Relaxed structures: YScPt

In YScPt, one Y atom in 9 was replaced by Ti, Zr or Hf. All runs used one cell of 27 atoms, in which the atoms and the lattice relaxed.

YScPt (P31m), relaxed in r2SCAN:
{"group": "P31m", "cell": {"a": 7.093, "c": 4.666}, "sites": [["Pt", "1a", 0, 0, 0.0004], ["Pt", "2b", "1/3", "2/3", 0.4999], ["Sc", "3c", 0, 0.743, 0.4998], ["Y", "3c", 0, 0.4108, 0.0001]]}

YScPt (P31m), relaxed in PBEsol:
{"group": "P31m", "cell": {"a": 7.037, "c": 4.595}, "sites": [["Pt", "1a", 0, 0, 0.9999], ["Pt", "2b", "1/3", "2/3", 0.4996], ["Sc", "3c", 0, 0.256, 0.5002], ["Y", "3c", 0, 0.5881, 0.0001]]}

YScPt (P31m), relaxed in HSE06:
{"group": "P31m", "cell": {"a": 7.075, "c": 4.718}, "sites": [["Pt", "1a", 0, 0, 0.0001], ["Pt", "2b", "1/3", "2/3", 0.5004], ["Sc", "3c", 0, 0.7428, 0.4997], ["Y", "3c", 0, 0.4103, 0]]}

Ti substituting for Y in YScPt (P31m), 1 in 9, relaxed in r2SCAN:
27
Lattice="7.0286 0 4.6397 -3.5139 6.1254 4.6392 -3.5139 -6.1254 4.6392" pbc="T T T"
Pt 0.002 0 4.622
Y 2.907 0 4.629
Y -1.444 -2.555 4.651
Y -1.444 2.555 4.651
Sc -2.583 -4.578 6.921
Pt 0 -4.067 6.925
Pt 0 4.067 6.925
Sc -2.583 4.578 6.921
Pt -3.53 -2.045 7.024
Pt 3.521 -2.042 6.963
Sc 0.9 -1.557 6.951
Sc 5.228 0 6.996
Sc 0.9 1.557 6.951
Pt -3.53 2.045 7.024
Pt 3.521 2.042 6.963
Sc -1.87 0 7.091
Ti -4.249 0 9.249
Y 2.061 -3.637 9.268
Y -1.47 -2.516 9.268
Pt -6.814 0 9.288
Pt 0.025 0 9.282
Y 2.908 0 9.299
Y -1.47 2.516 9.268
Y 2.061 3.637 9.268
Sc -1.889 0 11.42
Sc 0.912 -1.552 11.638
Sc 0.912 1.552 11.638

Ti substituting for Y in YScPt (P31m), 1 in 9, relaxed in PBEsol:
27
Lattice="6.987 0 4.5708 -3.4923 6.0674 4.5689 -3.4923 -6.0674 4.5689" pbc="T T T"
Y -1.442 -2.536 4.579
Pt -0.003 0 4.562
Y 2.889 0 4.56
Y -1.442 2.536 4.579
Sc -2.578 -4.532 6.826
Pt -0.007 -4.048 6.812
Sc 0.887 -1.546 6.847
Sc 0.887 1.546 6.847
Pt -0.007 4.048 6.812
Sc -2.578 4.532 6.826
Pt -3.508 -2.015 6.923
Pt 3.496 -2.019 6.859
Sc 5.21 0 6.877
Pt -3.508 2.015 6.923
Pt 3.496 2.019 6.859
Sc -1.842 0 6.974
Y 2.05 -3.596 9.126
Y -1.462 -2.497 9.131
Pt -6.769 0 9.146
Ti -4.209 0 9.118
Pt 0.039 0 9.142
Y -1.462 2.497 9.131
Y 2.05 3.596 9.126
Y 2.904 0 9.152
Sc -1.852 0 11.269
Sc 0.906 -1.536 11.453
Sc 0.906 1.536 11.453

Ti substituting for Y in YScPt (P31m), 1 in 9, relaxed in HSE06:
27
Lattice="7.0172 0 4.6708 -3.5156 6.1093 4.6814 -3.5156 -6.1093 4.6814" pbc="T T T"
Y -1.441 -2.554 4.693
Pt 0.003 0 4.651
Y 2.899 0 4.659
Y -1.441 2.554 4.693
Sc -2.59 -4.567 6.971
Pt -0.007 -4.062 6.971
Pt 3.504 -2.032 7.018
Sc 0.893 -1.555 7.004
Sc 0.893 1.555 7.004
Pt 3.504 2.032 7.018
Pt -0.007 4.062 6.971
Sc -2.59 4.567 6.971
Pt -3.541 -2.032 7.096
Sc 5.208 0 7.066
Pt -3.541 2.032 7.096
Sc -1.871 0 7.159
Y 2.052 -3.633 9.344
Y -1.471 -2.509 9.342
Ti -4.251 0 9.334
Y -1.471 2.509 9.342
Y 2.052 3.633 9.344
Pt -6.803 0 9.37
Pt 0.002 0 9.354
Y 2.883 0 9.38
Sc -1.891 0 11.507
Sc 0.896 -1.55 11.746
Sc 0.896 1.55 11.746

Zr substituting for Y in YScPt (P31m), 1 in 9, relaxed in r2SCAN:
27
Lattice="7.097 0 4.6512 -3.5489 6.0932 4.6518 -3.5489 -6.0932 4.6518" pbc="T T T"
Pt 0.005 0 4.645
Y 2.922 0 4.639
Y -1.463 -2.533 4.661
Y -1.463 2.533 4.661
Pt -0.026 -4.104 6.909
Pt -0.026 4.104 6.909
Sc -2.645 -4.525 6.972
Pt 3.539 -2.023 6.978
Sc 0.904 -1.578 6.964
Sc -1.827 0 7.048
Sc 5.276 0 6.993
Sc 0.904 1.578 6.964
Pt 3.539 2.023 6.978
Sc -2.645 4.525 6.972
Pt -3.569 -1.989 7.056
Pt -3.569 1.989 7.056
Y 2.089 -3.611 9.292
Y -1.471 -2.496 9.299
Pt -6.933 0 9.314
Zr -4.228 0 9.307
Pt 0.03 0 9.305
Y 2.928 0 9.311
Y -1.471 2.496 9.299
Y 2.089 3.611 9.292
Sc -1.834 0 11.538
Sc 0.919 -1.565 11.644
Sc 0.919 1.565 11.644

Zr substituting for Y in YScPt (P31m), 1 in 9, relaxed in PBEsol:
27
Lattice="7.0509 0 4.5829 -3.5257 6.0364 4.5833 -3.5257 -6.0364 4.5833" pbc="T T T"
Y -1.46 -2.514 4.591
Pt 0.004 0 4.581
Y 2.908 0 4.571
Y -1.46 2.514 4.591
Pt -0.031 -4.075 6.807
Pt -0.031 4.075 6.807
Sc -2.634 -4.483 6.874
Pt 3.513 -2.001 6.877
Sc 0.892 -1.562 6.862
Sc -1.803 0 6.938
Sc 5.255 0 6.883
Sc 0.892 1.562 6.862
Pt 3.513 2.001 6.877
Sc -2.634 4.483 6.874
Pt -3.547 -1.964 6.956
Pt -3.547 1.964 6.956
Y 2.074 -3.571 9.154
Y -1.464 -2.478 9.163
Pt -6.887 0 9.176
Zr -4.19 0 9.171
Pt 0.038 0 9.166
Y 2.919 0 9.169
Y -1.464 2.478 9.163
Y 2.074 3.571 9.154
Sc -1.809 0 11.38
Sc 0.91 -1.547 11.466
Sc 0.91 1.547 11.466

Zr substituting for Y in YScPt (P31m), 1 in 9, relaxed in HSE06:
27
Lattice="7.0761 0 4.6911 -3.5392 6.0902 4.6929 -3.5392 -6.0902 4.6929" pbc="T T T"
Y -1.453 -2.532 4.703
Pt 0.007 0 4.68
Y 2.909 0 4.676
Y -1.453 2.532 4.703
Sc -2.632 -4.525 7.025
Pt -0.02 -4.098 6.97
Pt 3.527 -2.02 7.038
Sc 0.903 -1.574 7.023
Sc 0.903 1.574 7.023
Pt 3.527 2.02 7.038
Pt -0.02 4.098 6.97
Sc -2.632 4.525 7.025
Pt -3.563 -1.986 7.121
Sc -1.824 0 7.114
Sc 5.256 0 7.064
Pt -3.563 1.986 7.121
Y 2.082 -3.613 9.375
Y -1.467 -2.494 9.379
Pt -6.909 0 9.395
Zr -4.224 0 9.382
Pt 0.015 0 9.386
Y 2.909 0 9.4
Y -1.467 2.494 9.379
Y 2.082 3.613 9.375
Sc -1.834 0 11.625
Sc 0.914 -1.564 11.756
Sc 0.914 1.564 11.756

Hf substituting for Y in YScPt (P31m), 1 in 9, relaxed in r2SCAN:
27
Lattice="7.1156 0 4.651 -3.5562 6.0684 4.6486 -3.5562 -6.0684 4.6486" pbc="T T T"
Pt 0.012 0 4.642
Y 2.93 0 4.639
Y -1.457 -2.532 4.656
Y -1.457 2.532 4.656
Pt -0.031 -4.114 6.879
Pt -0.031 4.114 6.879
Sc -2.649 -4.505 6.958
Pt 3.543 -2.009 6.978
Sc 0.903 -1.579 6.963
Sc -1.825 0 7.044
Sc 5.294 0 7.004
Sc 0.903 1.579 6.963
Pt 3.543 2.009 6.978
Sc -2.649 4.505 6.958
Pt -3.584 -1.961 7.075
Pt -3.584 1.961 7.075
Y 2.099 -3.595 9.291
Y -1.477 -2.485 9.293
Pt -6.929 0 9.309
Hf -4.234 0 9.3
Pt 0.039 0 9.298
Y 2.936 0 9.308
Y -1.477 2.485 9.293
Y 2.099 3.595 9.291
Sc -1.829 0 11.52
Sc 0.922 -1.558 11.648
Sc 0.922 1.558 11.648

Hf substituting for Y in YScPt (P31m), 1 in 9, relaxed in PBEsol:
27
Lattice="7.0702 0 4.5832 -3.5333 6.0127 4.5806 -3.5333 -6.0127 4.5806" pbc="T T T"
Y -1.455 -2.511 4.587
Pt 0.012 0 4.578
Y 2.915 0 4.573
Y -1.455 2.511 4.587
Pt -0.036 -4.084 6.78
Pt -0.036 4.084 6.78
Sc -2.639 -4.463 6.863
Pt 3.518 -1.988 6.877
Sc 0.891 -1.565 6.861
Sc -1.8 0 6.933
Sc 5.274 0 6.89
Sc 0.891 1.565 6.861
Pt 3.518 1.988 6.877
Sc -2.639 4.463 6.863
Pt -3.562 -1.935 6.975
Pt -3.562 1.935 6.975
Y 2.084 -3.555 9.153
Y -1.468 -2.467 9.158
Pt -6.886 0 9.172
Hf -4.194 0 9.165
Pt 0.047 0 9.161
Y 2.927 0 9.166
Y -1.468 2.467 9.158
Y 2.084 3.555 9.153
Sc -1.803 0 11.368
Sc 0.914 -1.541 11.47
Sc 0.914 1.541 11.47

Hf substituting for Y in YScPt (P31m), 1 in 9, relaxed in HSE06:
27
Lattice="7.0895 0 4.691 -3.5445 6.0717 4.6906 -3.5445 -6.0717 4.6906" pbc="T T T"
Y -1.446 -2.532 4.697
Pt 0.012 0 4.679
Y 2.916 0 4.677
Y -1.446 2.532 4.697
Pt -0.022 -4.107 6.949
Pt -0.022 4.107 6.949
Sc -2.634 -4.511 7.012
Pt 3.529 -2.009 7.04
Sc 0.901 -1.575 7.025
Sc 0.901 1.575 7.025
Pt 3.529 2.009 7.04
Sc -2.634 4.511 7.012
Pt -3.573 -1.967 7.135
Sc -1.822 0 7.107
Sc 5.27 0 7.077
Pt -3.573 1.967 7.135
Y 2.089 -3.599 9.374
Y -1.474 -2.485 9.374
Pt -6.913 0 9.389
Hf -4.226 0 9.375
Pt 0.022 0 9.378
Y 2.914 0 9.397
Y -1.474 2.485 9.374
Y 2.089 3.599 9.374
Sc -1.827 0 11.614
Sc 0.915 -1.559 11.76
Sc 0.915 1.559 11.76
